Relaxed structures: ZrAl

In ZrAl, one Zr atom in 12 was replaced by Na, Hf or Ta. All runs used one cell of 24 atoms, in which the atoms and the lattice relaxed.

ZrAl (Cmcm), relaxed in r2SCAN:
{"group": "Cmcm", "cell": {"a": 3.37, "b": 10.904, "c": 4.274}, "sites": [["Al", "4c", 0, 0.4289, 0.25], ["Zr", "4c", 0, 0.1593, 0.25]]}

ZrAl (Cmcm), relaxed in PBEsol:
{"group": "Cmcm", "cell": {"a": 3.324, "b": 10.847, "c": 4.26}, "sites": [["Al", "4c", 0, 0.4287, 0.25], ["Zr", "4c", 0, 0.1604, 0.25]]}

ZrAl (Cmcm), relaxed in HSE06:
{"group": "Cmcm", "cell": {"a": 3.357, "b": 10.887, "c": 4.267}, "sites": [["Al", "4c", 0, 0.4285, 0.25], ["Zr", "4c", 0, 0.1594, 0.25]]}

ZrAl (Cmcm), relaxed in HISS:
{"group": "Cmcm", "cell": {"a": 3.356, "b": 10.867, "c": 4.258}, "sites": [["Al", "4c", 0, 0.4286, 0.25], ["Zr", "4c", 0, 0.1591, 0.25]]}

Na substituting for Zr in ZrAl (Cmcm), 1 in 12, relaxed in r2SCAN:
{"group": "Imm2", "cell": {"a": 8.594, "b": 10.118, "c": 10.923}, "sites": [["Al", "2a", 0, 0, 0.9479], ["Al", "2b", 0, 0.5, 0.4423], ["Al", "4c", 0.2497, 0.5, 0.3057], ["Al", "4d", 0, 0.1725, 0.4469], ["Al", "4d", 0, 0.3452, 0.9463], ["Al", "8e", 0.2488, 0.1647, 0.3043], ["Na", "2b", 0, 0.5, 0.7051], ["Zr", "2a", 0, 0, 0.2169], ["Zr", "4c", 0.2406, 0, 0.539], ["Zr", "4d", 0, 0.1633, 0.7189], ["Zr", "4d", 0, 0.3332, 0.2155], ["Zr", "8e", 0.2415, 0.1713, 0.0315]]}

Na substituting for Zr in ZrAl (Cmcm), 1 in 12, relaxed in PBEsol:
{"group": "Imm2", "cell": {"a": 8.579, "b": 9.949, "c": 10.875}, "sites": [["Al", "2a", 0, 0, 0.1977], ["Al", "2b", 0, 0.5, 0.6923], ["Al", "4c", 0.2494, 0.5, 0.5557], ["Al", "4d", 0, 0.173, 0.6969], ["Al", "4d", 0, 0.3448, 0.1967], ["Al", "8e", 0.2488, 0.1651, 0.5544], ["Na", "2b", 0, 0.5, 0.9541], ["Zr", "2a", 0, 0, 0.4656], ["Zr", "4c", 0.2402, 0, 0.7899], ["Zr", "4d", 0, 0.1629, 0.9671], ["Zr", "4d", 0, 0.3329, 0.464], ["Zr", "8e", 0.2412, 0.1714, 0.283]]}

Na substituting for Zr in ZrAl (Cmcm), 1 in 12, relaxed in HSE06:
{"group": "Imm2", "cell": {"a": 8.586, "b": 10.092, "c": 10.898}, "sites": [["Al", "2a", 0, 0, 0.199], ["Al", "2b", 0, 0.5, 0.6934], ["Al", "4c", 0.249, 0.5, 0.5553], ["Al", "4d", 0, 0.1721, 0.6977], ["Al", "4d", 0, 0.3454, 0.1971], ["Al", "8e", 0.2484, 0.1648, 0.5537], ["Na", "2b", 0, 0.5, 0.955], ["Zr", "2a", 0, 0, 0.467], ["Zr", "4c", 0.2411, 0, 0.7886], ["Zr", "4d", 0, 0.1614, 0.9689], ["Zr", "4d", 0, 0.3332, 0.4659], ["Zr", "8e", 0.2411, 0.1722, 0.2809]]}

Hf substituting for Zr in ZrAl (Cmcm), 1 in 12, relaxed in r2SCAN:
{"group": "Imm2", "cell": {"a": 8.547, "b": 10.08, "c": 10.896}, "sites": [["Al", "2a", 0, 0, 0.9459], ["Al", "2b", 0, 0.5, 0.4461], ["Al", "4c", 0.2496, 0, 0.8039], ["Al", "4d", 0, 0.1664, 0.4459], ["Al", "4d", 0, 0.3348, 0.946], ["Al", "8e", 0.2496, 0.335, 0.804], ["Hf", "2b", 0, 0.5, 0.714], ["Zr", "2a", 0, 0, 0.2154], ["Zr", "4c", 0.2492, 0, 0.5351], ["Zr", "4d", 0, 0.1688, 0.7157], ["Zr", "4d", 0, 0.3329, 0.2162], ["Zr", "8e", 0.2496, 0.3333, 0.5343]]}

Hf substituting for Zr in ZrAl (Cmcm), 1 in 12, relaxed in PBEsol:
{"group": "Imm2", "cell": {"a": 8.519, "b": 9.948, "c": 10.844}, "sites": [["Al", "2a", 0, 0, 0.196], ["Al", "2b", 0, 0.5, 0.696], ["Al", "4c", 0.2495, 0, 0.0537], ["Al", "4d", 0, 0.1669, 0.696], ["Al", "4d", 0, 0.335, 0.1964], ["Al", "8e", 0.2497, 0.3348, 0.0538], ["Hf", "2b", 0, 0.5, 0.9626], ["Zr", "2a", 0, 0, 0.4643], ["Zr", "4c", 0.2486, 0, 0.7862], ["Zr", "4d", 0, 0.1688, 0.9645], ["Zr", "4d", 0, 0.333, 0.465], ["Zr", "8e", 0.2499, 0.3334, 0.7855]]}

Hf substituting for Zr in ZrAl (Cmcm), 1 in 12, relaxed in HSE06:
{"group": "Imm2", "cell": {"a": 8.533, "b": 10.047, "c": 10.883}, "sites": [["Al", "2a", 0, 0, 0.9464], ["Al", "2b", 0, 0.5, 0.446], ["Al", "4c", 0.2495, 0, 0.8035], ["Al", "4d", 0, 0.1664, 0.4464], ["Al", "4d", 0, 0.3345, 0.9466], ["Al", "8e", 0.2498, 0.3346, 0.8037], ["Hf", "2b", 0, 0.5, 0.7137], ["Zr", "2a", 0, 0, 0.2154], ["Zr", "4c", 0.2493, 0, 0.5352], ["Zr", "4d", 0, 0.1686, 0.7155], ["Zr", "4d", 0, 0.3329, 0.216], ["Zr", "8e", 0.2496, 0.3333, 0.5344]]}

Ta substituting for Zr in ZrAl (Cmcm), 1 in 12, relaxed in r2SCAN:
{"group": "Imm2", "cell": {"a": 8.528, "b": 10.013, "c": 10.848}, "sites": [["Al", "2a", 0, 0, 0.1959], ["Al", "2b", 0, 0.5, 0.7001], ["Al", "4c", 0.2494, 0.5, 0.5548], ["Al", "4d", 0, 0.163, 0.6946], ["Al", "4d", 0, 0.334, 0.1952], ["Al", "8e", 0.2468, 0.3383, 0.0528], ["Ta", "2b", 0, 0.5, 0.9648], ["Zr", "2a", 0, 0, 0.4641], ["Zr", "4c", 0.2487, 0.5, 0.2859], ["Zr", "4d", 0, 0.1677, 0.9653], ["Zr", "4d", 0, 0.3308, 0.4668], ["Zr", "8e", 0.2473, 0.3332, 0.7847]]}

Ta substituting for Zr in ZrAl (Cmcm), 1 in 12, relaxed in PBEsol:
{"group": "Imm2", "cell": {"a": 8.498, "b": 9.89, "c": 10.798}, "sites": [["Al", "2a", 0, 0, 0.196], ["Al", "2b", 0, 0.5, 0.6998], ["Al", "4c", 0.2496, 0.5, 0.5544], ["Al", "4d", 0, 0.1633, 0.6949], ["Al", "4d", 0, 0.3338, 0.1958], ["Al", "8e", 0.2469, 0.338, 0.0527], ["Ta", "2b", 0, 0.5, 0.9633], ["Zr", "2a", 0, 0, 0.463], ["Zr", "4c", 0.2489, 0.5, 0.287], ["Zr", "4d", 0, 0.168, 0.9641], ["Zr", "4d", 0, 0.3311, 0.4658], ["Zr", "8e", 0.2472, 0.3334, 0.7858]]}

Ta substituting for Zr in ZrAl (Cmcm), 1 in 12, relaxed in HSE06:
{"group": "Imm2", "cell": {"a": 8.513, "b": 9.985, "c": 10.827}, "sites": [["Al", "2a", 0, 0, 0.1966], ["Al", "2b", 0, 0.5, 0.7006], ["Al", "4c", 0.2492, 0.5, 0.5544], ["Al", "4d", 0, 0.1633, 0.6951], ["Al", "4d", 0, 0.334, 0.1957], ["Al", "8e", 0.2468, 0.3378, 0.0523], ["Ta", "2b", 0, 0.5, 0.9646], ["Zr", "2a", 0, 0, 0.4643], ["Zr", "4c", 0.2491, 0.5, 0.2859], ["Zr", "4d", 0, 0.167, 0.9652], ["Zr", "4d", 0, 0.3305, 0.4666], ["Zr", "8e", 0.2475, 0.3332, 0.7847]]}

Ta substituting for Zr in ZrAl (Cmcm), 1 in 12, relaxed in HISS:
{"group": "Imm2", "cell": {"a": 8.497, "b": 9.978, "c": 10.805}, "sites": [["Al", "2a", 0, 0, 0.1966], ["Al", "2b", 0, 0.5, 0.7006], ["Al", "4c", 0.2493, 0.5, 0.5545], ["Al", "4d", 0, 0.1634, 0.6949], ["Al", "4d", 0, 0.3341, 0.1956], ["Al", "8e", 0.2468, 0.338, 0.0523], ["Ta", "2b", 0, 0.5, 0.9648], ["Zr", "2a", 0, 0, 0.4646], ["Zr", "4c", 0.2493, 0.5, 0.2856], ["Zr", "4d", 0, 0.1671, 0.9655], ["Zr", "4d", 0, 0.3304, 0.4669], ["Zr", "8e", 0.2475, 0.3333, 0.7845]]}
